Relaxed structures: In4P3As

One point defect at a time was put into In4P3As: In vacancy (next to 4 P); In vacancy (next to 1 As and 3 P); In vacancy (next to 2 As and 2 P). The perfect cell has 32 atoms. Its lattice was held, and the atoms relaxed.

A neutral In vacancy (next to 4 P) in In4P3As (Pmm2), 32-atom cell, spin-polarized, relaxed in r2SCAN:
{"group": "Fmm2", "cell": {"a": 16.852, "b": 16.858, "c": 11.9}, "sites": [["As", "16e", 0.1251, 0.2493, 0.1279], ["In", "4a", 0, 0, 0.5031], ["In", "8b", 0.25, 0.25, 0.4937], ["In", "8c", 0, 0.2486, 0.4958], ["In", "8d", 0.2457, 0, 0.0072], ["In", "16e", 0.1241, 0.1166, 0.248], ["In", "16e", 0.1268, 0.1212, 0.7544], ["P", "8c", 0, 0.1224, 0.3748], ["P", "8c", 0, 0.1276, 0.8726], ["P", "8d", 0.1149, 0, 0.114], ["P", "8d", 0.1258, 0, 0.6259], ["P", "16e", 0.2482, 0.1222, 0.3764]]}

A neutral In vacancy (next to 4 P) in In4P3As (Pmm2), 32-atom cell, spin-polarized, relaxed in PBEsol:
{"group": "Fmm2", "cell": {"a": 16.781, "b": 16.784, "c": 11.837}, "sites": [["As", "16e", 0.124, 0.2497, 0.6271], ["In", "4a", 0, 0, 0.5023], ["In", "8b", 0.25, 0.25, 0.4935], ["In", "8c", 0, 0.2473, 0.99], ["In", "8d", 0.246, 0, 0.0067], ["In", "16e", 0.1217, 0.1209, 0.7579], ["In", "16e", 0.1244, 0.1167, 0.2461], ["P", "8c", 0, 0.1143, 0.8869], ["P", "8c", 0, 0.1232, 0.3733], ["P", "8d", 0.1128, 0, 0.1099], ["P", "8d", 0.1255, 0, 0.6262], ["P", "16e", 0.2491, 0.1221, 0.3745]]}

A neutral In vacancy (next to 1 As and 3 P) in In4P3As (Pmm2), 32-atom cell, relaxed in r2SCAN:
31
Lattice="8.4258 0 5.9499 -8.4258 0 5.9499 0 -8.4289 5.9499" pbc="T T T"
P -0.102 -2.087 1.569
In 2.054 -2.065 2.924
As -2.106 -3.916 4.269
P -2.106 -0.151 4.402
As 2.092 -4.207 4.475
P -6.313 -0.015 4.471
P 2.1 -0.015 4.471
In -4.168 -0.022 5.901
In -0.045 -0.022 5.901
In -4.121 -4.206 5.967
In -0.092 -4.206 5.967
In 4.219 -0.054 5.965
In 4.223 -4.178 6.076
P -0.017 -6.35 7.418
P -4.215 -2.091 7.437
P 0.002 -2.091 7.437
P 4.315 -2.087 7.519
In -2.106 -6.47 8.913
In 2.095 -6.373 8.901
In -2.106 -2.057 8.915
In 2.159 -2.065 8.874
In 6.319 -6.266 8.96
P 6.319 -8.402 10.425
As -2.106 -4.252 10.416
As 2.121 -4.207 10.425
In -0.006 -0.054 11.915
In -0.011 -4.178 12.025
P -4.201 -6.355 13.394
P -0.012 -6.355 13.394
P 4.229 -6.35 13.368
In 2.117 -6.373 14.851

A neutral In vacancy (next to 1 As and 3 P) in In4P3As (Pmm2), 32-atom cell, relaxed in PBEsol:
31
Lattice="8.3904 0 5.9187 -8.3904 0 5.9187 0 -8.3918 5.9187" pbc="T T T"
P -0.21 -2.077 1.651
In 2.022 -2.055 2.884
As -2.098 -3.786 4.156
P -2.098 -0.265 4.304
As 2.086 -4.185 4.458
P -6.291 -0.025 4.458
P 2.096 -0.025 4.458
In -4.118 -0.018 5.844
In -0.077 -0.018 5.844
In -4.064 -4.189 5.91
In -0.131 -4.189 5.91
In 4.204 -0.086 5.958
In 4.2 -4.123 6.07
P -0.023 -6.32 7.376
P -4.204 -2.083 7.39
P 0.009 -2.083 7.39
P 4.405 -2.077 7.569
In 2.091 -6.348 8.85
In 2.174 -2.055 8.802
In -2.098 -6.473 8.891
In 6.293 -6.21 8.93
In -2.098 -2.046 8.867
P 6.293 -8.357 10.375
As -2.098 -4.241 10.369
As 2.109 -4.185 10.376
In -0.009 -0.086 11.877
In -0.005 -4.123 11.989
P -4.174 -6.328 13.315
P -0.022 -6.328 13.315
P 4.218 -6.32 13.294
In 2.104 -6.348 14.768

A neutral In vacancy (next to 2 As and 2 P) in In4P3As (Pmm2), 32-atom cell, relaxed in r2SCAN:
{"group": "Fmm2", "cell": {"a": 16.852, "b": 16.858, "c": 11.9}, "sites": [["As", "8d", 0.1042, 0, 0.365], ["As", "8d", 0.1295, 0, 0.8757], ["In", "4a", 0, 0, 0.7463], ["In", "8b", 0.25, 0.25, 0.2519], ["In", "8c", 0, 0.2451, 0.2495], ["In", "8d", 0.2404, 0, 0.2447], ["In", "16e", 0.1212, 0.1281, 0.0051], ["In", "16e", 0.1232, 0.1242, 0.5], ["P", "8c", 0, 0.1183, 0.1327], ["P", "8c", 0, 0.1277, 0.6274], ["P", "16e", 0.1244, 0.2488, 0.3755], ["P", "16e", 0.2495, 0.126, 0.1235]]}

A neutral In vacancy (next to 2 As and 2 P) in In4P3As (Pmm2), 32-atom cell, relaxed in PBEsol:
{"group": "Fmm2", "cell": {"a": 16.781, "b": 16.784, "c": 11.837}, "sites": [["As", "8d", 0.0962, 0, 0.3597], ["As", "8d", 0.1309, 0, 0.8759], ["In", "4a", 0, 0, 0.747], ["In", "8b", 0.25, 0.25, 0.2522], ["In", "8c", 0, 0.2438, 0.249], ["In", "8d", 0.2383, 0, 0.2446], ["In", "16e", 0.12, 0.1284, 0.0062], ["In", "16e", 0.1227, 0.1223, 0.499], ["P", "8c", 0, 0.1141, 0.1369], ["P", "8c", 0, 0.1281, 0.6282], ["P", "16e", 0.1241, 0.2484, 0.3761], ["P", "16e", 0.2495, 0.126, 0.1229]]}
